Y2LaNi (P4mm)

Y2LaNi was modelled from Ca2LaNi (P4mm) by replacing Ca by Y.

How was it computed?
r2SCAN: meta-GGA DFT (our DFT code), gave the structure
PBEsol: plane-wave DFT (our DFT code), relaxed for itself

Computing times, on virtual CPUs of a shared AMD EPYC server
Method | k-points | One run
r2SCAN (our DFT code) | 10×10×4 | 41 s on 1 CPU
PBEsol (our DFT code) | 10×10×4 | 34 s on 1 CPU
r2SCAN+rVV10 (our DFT code) | 10×10×4 | 31 s on 1 CPU
HSE06 (our DFT code) | 8×8×3 | 71 s on 2 CPUs
HISS (our DFT code) | 8×8×3 | 75 s on 2 CPUs
One run is the wall time to compute the 4-atom cell from scratch, at fixed geometry with those k-points, plus any analysis of its bands, orbitals and charges, which differs between methods.

The properties listed below are for a state with no moment on Ni. The plasma energy is the unscreened one, from the bands' slopes on the Fermi surface, which was sampled on a fine grid of its own, and not on the k-mesh. It is not the plasmon's energy, which is shifted by transitions between bands. Among metals that have been measured, Drude fits to optical data mostly come within 10% of such values for simple and noble metals. They are up to about 40% lower for transition metals and their compounds, and lower still for strongly correlated ones. The mean over directions is a root mean square. The product ρλ of resistivity and mean free path follows from the Fermi surface alone, which was sampled on a fine grid of its own, and not on the k-mesh. It assumes one mean free path λ for all electrons, and gives neither ρ nor λ by itself. The smaller it is, the less resistivity a thin film's or wire's surfaces add. As a guide to real films it is rough: among metals that have been measured, fits to resistivity against thickness match it for some, and are larger for most, at times tenfold. The mean over directions is a harmonic one.

Where are the atoms?
The crystal is tetragonal, P4mm (No. 99), with a = 3.499 Å, c = 9.088 Å. Its sites are Y 1a (0, 0, 0.999), 1b (1/2, 1/2, 0.305); Ni 1b (1/2, 1/2, 0.835); La 1a (0, 0, 0.636).

What does the calculation predict?
Property | Method and value
Formation energy (eV/atom) | r2SCAN gives −0.080, PBEsol gives −0.089
Volume per atom (Å³) | r2SCAN gives 27.82, PBEsol gives 26.13
Drude plasma energy (mean over directions), in eV | r2SCAN gives 3.38, PBEsol gives 3.42
Resistivity times mean free path, ρλ (mean over directions), in 10⁻¹⁶ Ω m² | r2SCAN gives 14.1, PBEsol gives 13.3

It has no band gap in r2SCAN. It has none in HSE06 or HISS either.

What is known of its stability?
At 0 K, PBEsol finds an imaginary vibration in a supercell of 128 atoms, which may only come from too few k-points, though PBEsol in the program VASP finds no imaginary vibration at the zone centre.